Computed properties of SrMg2H6 (P4/mmm)

The starting structure is a calculated one, made by putting other elements into a structure from the Materials Project or the Crystallography Open Database and relaxing it with the learned potential PET-OMat.

Structure relaxed by r2SCAN in our DFT code. Relaxed separately: the hybrid HSE06 (our DFT code), PBEsol (our DFT code) and the machine-learned potential MACE-MPA-0.

Computing times, on virtual CPUs of a shared AMD EPYC server
Method | k-points | One run
r2SCAN (our DFT code) | 7×7×3 | 10 s on 1 CPU
PBEsol (our DFT code) | 7×7×3 | 9.6 s on 1 CPU
MS2 (GPAW) | 7×7×3 | not given
DD-r2SCANH (our DFT code) | 4×4×2 | 22 s on 1 CPU
HSE06 (our DFT code) | 5×5×2 | 18 s on 1 CPU
MACE-MPA-0 | n/a | under 1 s on 1 CPU
One run is the wall time to compute the 9-atom cell from scratch, at fixed geometry with those k-points, plus any analysis of its bands, orbitals and charges, which differs between methods. One run of DD-r2SCANH (our DFT code) leaves out the run for its permittivity. Semilocal runs correct the energies, forces and stresses of HSE06 (our DFT code) for a coarse k-mesh, and a single run's time leaves them out.

The HSE06 k-mesh is coarse, which can put its gap about 0.05 eV off.

The crystal is tetragonal (P4/mmm). Its primitive cell in extended XYZ format, in Å:
9
Lattice="3.7817 0 0 0 3.7817 0 0 0 7.9832" pbc="T T T"
H 1.891 1.891 0
H 1.891 1.891 3.992
H 0 1.891 1.706
H 0 1.891 6.277
H 1.891 0 1.706
H 1.891 0 6.277
Mg 1.891 1.891 2.191
Mg 1.891 1.891 5.793
Sr 0 0 0

Mg has 6 H at 1.80 to 2.19 Å.

At 0 K, r2SCAN finds no imaginary vibration at the zone centre.

Property | r2SCAN | HSE06 | PBEsol | MACE-MPA-0
Band gap (eV) | 3.27 | 3.75 | 2.52 | n/a
Formation energy (eV/atom) | −0.411 | −0.368 | −0.358 | −0.395
Volume per atom (Å³) | 12.69 | 12.70 | 12.53 | 13.06
Mean static permittivity | 8.9 | n/a | 9.6 | n/a
Bulk modulus (GPa) | n/a | 43 | 43 | 40
Harmonic-mean electron mass (m_e) | 0.476 | n/a | n/a | n/a
Harmonic-mean hole mass (m_e) | 0.64 | 0.60 | 0.56 | n/a

In r2SCAN the gap is direct; the valence edge is mainly H s. N12 in the program VASP disagrees on the formation energy, giving −0.153 eV/atom. The hybrid DD-r2SCANH in our DFT code disagrees on the band gap, giving 5.02 eV.